Computed properties of BaFe2Te3 (Cmcm)

This crystal was derived from BaFe2Se3 (Pnma) by replacing Se by Te.

Method
LDA: plane-wave DFT (Quantum ESPRESSO), gave the structure
PET-OMat-S: machine-learned potential, relaxed for itself

Computing times, on virtual CPUs of a shared server
Method | k-points | One run
LDA (Quantum ESPRESSO) | 5×5×7 | 3.1 min on 16 CPUs
PET-OMat-S | n/a | under 1 s on 1 CPU
One run is the wall time to compute the 12-atom cell from scratch, at fixed geometry with those k-points, plus any analysis of its bands, orbitals and charges, which differs between methods.

The density of states is a broadened average over interpolated bands, and can be 20% or more from the value at the Fermi level itself. Bulk BaFe2Te3 was computed with parallel spins. At its relaxed geometry under LDA, one antiparallel start ends about 45 meV per magnetic atom higher, and no other order was tried.

Structure
The crystal is orthorhombic, Cmcm (No. 63), with a = 9.416 Å, b = 12.297 Å, c = 5.404 Å. Its sites are Fe 8e (0.129, 0, 0); Te 8g (0.222, 0.3700, 1/4), 4c (0, 0.1425, 1/4); Ba 4c (0, 0.6650, 1/4).

Properties
Formation energy (eV/atom): LDA gives −0.447, PET-OMat-S gives −0.504
Spin moment per atom (μB): LDA gives 0.78
Volume per atom (Å³): LDA gives 26.07, PET-OMat-S gives 29.69
Bulk modulus (GPa): PET-OMat-S gives 27
Density of states within 0.4 eV of E_F (states/eV per atom): LDA gives 0.91

It has no band gap in LDA, and the states at the Fermi level are mainly Fe d. In GPAW, LDA gives a formation energy of −0.488 eV/atom. Local-orbital PBEsol in the program SIESTA disagrees on the spin moment per atom, giving 1.11 μB.

Stability
At 0 K, PET-OMat-S finds no imaginary vibration in a supercell of 24 atoms.